Relaxed structures: KCN5O2

In KCN5O2, a fraction x of the K atoms was replaced by Cs. Every composition used one cell of 18 atoms with 2 of these sites, and the atoms and the lattice relaxed.

CsKC2N10O4 (P1), relaxed in PBEsol (VASP):
18
Lattice="-2.7548 6.0204 -0.0086 2.5492 5.9279 -0.0163 0.0228 -0.6458 -8.8346" pbc="T T T"
N -0.52 2.413 -7.43
N -0.077 3.675 -7.431
N 0.267 1.665 -6.66
N 1.006 3.774 -6.666
C 1.187 2.527 -6.22
N -0.48 8.172 -5.39
O -0.392 6.978 -5.061
O 0.318 9.052 -5.049
K 2.075 5.662 -4.47
N 0.444 2.938 -3.301
N -0.022 4.184 -3.14
N -0.329 2.081 -2.652
N -1.112 4.16 -2.383
C -1.268 2.862 -2.104
N 0.237 8.273 -1.303
O 0.225 7.045 -1.111
O -0.594 9.056 -0.827
Cs -2.428 5.993 -0.014

CsKC2N10O4 (P1), relaxed in r2SCAN (VASP):
18
Lattice="-2.6518 6.0574 -0.0385 2.4641 5.9691 -0.0527 0.0329 -0.6011 -8.9788" pbc="T T T"
N -0.501 2.422 -7.557
N -0.077 3.691 -7.549
N 0.279 1.688 -6.769
N 0.987 3.805 -6.76
C 1.175 2.563 -6.314
N -0.396 8.26 -5.5
O 0.405 9.14 -5.177
O -0.313 7.076 -5.139
K 2.136 5.714 -4.525
N 0.479 3.044 -3.356
N -0.011 4.277 -3.174
N -0.289 2.159 -2.739
N -1.108 4.217 -2.428
C -1.244 2.911 -2.185
O 0.121 7.088 -1.372
N 0.176 8.326 -1.447
O -0.612 9.083 -0.872
Cs -2.447 6.031 -0.043

CsCN5O2 (Cc), relaxed in PBEsol (VASP):
{"group": "Cc", "cell": {"a": 12.522, "b": 5.438, "c": 8.903, "beta": 94.63}, "sites": [["C", "4a", 0.2489, 0.2658, 0.7793], ["Cs", "4a", 0.0005, 0.0735, 0.0007], ["N", "4a", 0.1406, 0.488, 0.6496], ["N", "4a", 0.1446, 0.2892, 0.7364], ["N", "4a", 0.2394, 0.4212, 0.1416], ["N", "4a", 0.2917, 0.0733, 0.8744], ["N", "4a", 0.3096, 0.4408, 0.7234], ["O", "4a", 0.2294, 0.0798, 0.421], ["O", "4a", 0.3905, 0.0698, 0.9046]]}
